Relaxed structures: MnCuInAl

Films of MnCuInAl with (110) faces were cut to different thicknesses. Each has the bulk's composition, and bare surfaces. The in-plane lattice was held at the bulk's, and all atoms relaxed.

The (110) surface of MnCuInAl (P4mm), 4.2 Å film, spin-polarized, relaxed in PBE (VASP):
8
Lattice="6.8957 0 0 0 4.2087 0 0 0 15.1042" pbc="T T F"
Cu 0.206 0 6.331
In 5.311 2.104 6.301
Al 1.538 2.104 6.525
Mn 3.288 0 6.684
Mn 3.288 2.104 8.421
Al 1.538 0 8.579
In 5.311 0 8.803
Cu 0.206 2.104 8.773

The (110) surface of MnCuInAl (P4mm), 6.3 Å film, spin-polarized, relaxed in PBE (VASP):
12
Lattice="6.8957 0 0 0 4.2087 0 0 0 17.2084" pbc="T T F"
In 5.229 2.104 6.109
Cu 0.229 0 6.48
Al 1.656 2.104 6.536
Mn 3.262 0 6.637
Al 1.62 0 8.604
In 5.254 0 8.604
Cu 0.111 2.104 8.604
Mn 3.293 2.104 8.604
Mn 3.262 0 10.572
Cu 0.229 0 10.729
Al 1.656 2.104 10.672
In 5.229 2.104 11.1

The (110) surface of MnCuInAl (P4mm), 8.4 Å film, spin-polarized, relaxed in PBE (VASP):
16
Lattice="6.8957 0 0 0 4.2087 0 0 0 19.3126" pbc="T T F"
In 5.258 2.104 6.061
Cu 0.269 0 6.485
Al 1.622 2.104 6.534
Mn 3.228 0 6.604
In 5.225 0 8.49
Al 1.671 0 8.637
Mn 3.271 2.104 8.606
Cu 0.144 2.104 8.652
Cu 0.144 0 10.66
Mn 3.271 0 10.706
Al 1.671 2.104 10.676
In 5.225 2.104 10.823
Mn 3.228 2.104 12.709
Al 1.622 0 12.779
Cu 0.269 2.104 12.828
In 5.258 0 13.252
